Hexagonal BaNbO3 from first principles

This crystal was derived from BaRuO3 (P63/mmc) by replacing Ru by Nb.

Method
Structure relaxed by PBEsol in the program VASP. Also run on that structure: r2SCAN (Quantum ESPRESSO). Relaxed separately: the machine-learned potential SevenNet-l3i5.

Computing times, on virtual CPUs of a shared server
Method | k-points | One run
PBEsol (VASP) | 6×6×3 | not given
r2SCAN (Quantum ESPRESSO) | 6×6×3 | 3.9 min on 16 CPUs
SevenNet-l3i5 | n/a | 1.3 s on 1 CPU
One run is the wall time to compute the 20-atom cell from scratch, at fixed geometry with those k-points, plus any analysis of its bands, orbitals and charges, which differs between methods.

The density of states is a broadened average over interpolated bands, and can be 20% or more from the value at the Fermi level itself.

Structure
data_BaNbO3
_symmetry_space_group_name_H-M 'P63/mmc'
_symmetry_Int_Tables_number 194
_cell_length_a 5.928
_cell_length_b 5.928
_cell_length_c 9.409
_cell_angle_alpha 90
_cell_angle_beta 90
_cell_angle_gamma 120
loop_
_atom_site_label
_atom_site_fract_x
_atom_site_fract_y
_atom_site_fract_z
O1 0.3466 0.1733 0.25
O2 0 0.5 0
Nb1 0.6667 0.3333 0.1172
Ba1 0.3333 0.6667 0.25
Ba2 0 0 0

Properties
Property | Method and value
Formation energy (eV/atom) | PBEsol gives −2.876, SevenNet-l3i5 gives −2.681
Volume per atom (Å³) | PBEsol gives 14.32, SevenNet-l3i5 gives 15.14
Bulk modulus (GPa) | SevenNet-l3i5 gives 112
Density of states within 0.4 eV of E_F (states/eV per atom) | PBEsol gives 0.22, r2SCAN gives 0.15

It has no band gap in PBEsol, and the states at the Fermi level are mainly Nb d.

Stability
At 0 K, SevenNet-l3i5 finds it unstable, with imaginary vibration at the zone centre (down to 58i cm⁻¹).